Relaxed structures: B7N2P3As2

In B7N2P3As2, every B atom was replaced by Al or Ga. Each began in the structure of B7N2P3As2, and the atoms and the lattice relaxed within its symmetry.

B7N2P3As2 (R3m), unstable to distortion according to a learned potential, relaxed in PBEsol (VASP):
{"group": "R3m", "cell": {"a": 3.107, "c": 53.148}, "sites": [["As", "3a", 0, 0, 0.323], ["As", "3a", 0, 0, 0.6033], ["B", "3a", 0, 0, 0.0044], ["B", "3a", 0, 0, 0.1422], ["B", "3a", 0, 0, 0.2845], ["B", "3a", 0, 0, 0.4264], ["B", "3a", 0, 0, 0.5646], ["B", "3a", 0, 0, 0.7208], ["B", "3a", 0, 0, 0.8591], ["N", "3a", 0, 0, 0.7505], ["N", "3a", 0, 0, 0.8887], ["P", "3a", 0, 0, 0.0406], ["P", "3a", 0, 0, 0.1789], ["P", "3a", 0, 0, 0.463]]}

Al7N2P3As2 (R3m), unstable to distortion according to a learned potential, relaxed in PBEsol (VASP):
{"group": "R3m", "cell": {"a": 3.69, "c": 64.168}, "sites": [["Al", "3a", 0, 0, 0.0044], ["Al", "3a", 0, 0, 0.1426], ["Al", "3a", 0, 0, 0.2841], ["Al", "3a", 0, 0, 0.4256], ["Al", "3a", 0, 0, 0.5638], ["Al", "3a", 0, 0, 0.722], ["Al", "3a", 0, 0, 0.8602], ["As", "3a", 0, 0, 0.3219], ["As", "3a", 0, 0, 0.6017], ["N", "3a", 0, 0, 0.7514], ["N", "3a", 0, 0, 0.8897], ["P", "3a", 0, 0, 0.041], ["P", "3a", 0, 0, 0.1793], ["P", "3a", 0, 0, 0.4622]]}

Ga7N2P3As2 (R3m), relaxed in PBEsol (VASP):
{"group": "R3m", "cell": {"a": 3.716, "c": 64.037}, "sites": [["As", "3a", 0, 0, 0.3222], ["As", "3a", 0, 0, 0.6025], ["Ga", "3a", 0, 0, 0.0044], ["Ga", "3a", 0, 0, 0.1425], ["Ga", "3a", 0, 0, 0.2844], ["Ga", "3a", 0, 0, 0.4261], ["Ga", "3a", 0, 0, 0.5641], ["Ga", "3a", 0, 0, 0.721], ["Ga", "3a", 0, 0, 0.8592], ["N", "3a", 0, 0, 0.7513], ["N", "3a", 0, 0, 0.8898], ["P", "3a", 0, 0, 0.0406], ["P", "3a", 0, 0, 0.1791], ["P", "3a", 0, 0, 0.4628]]}
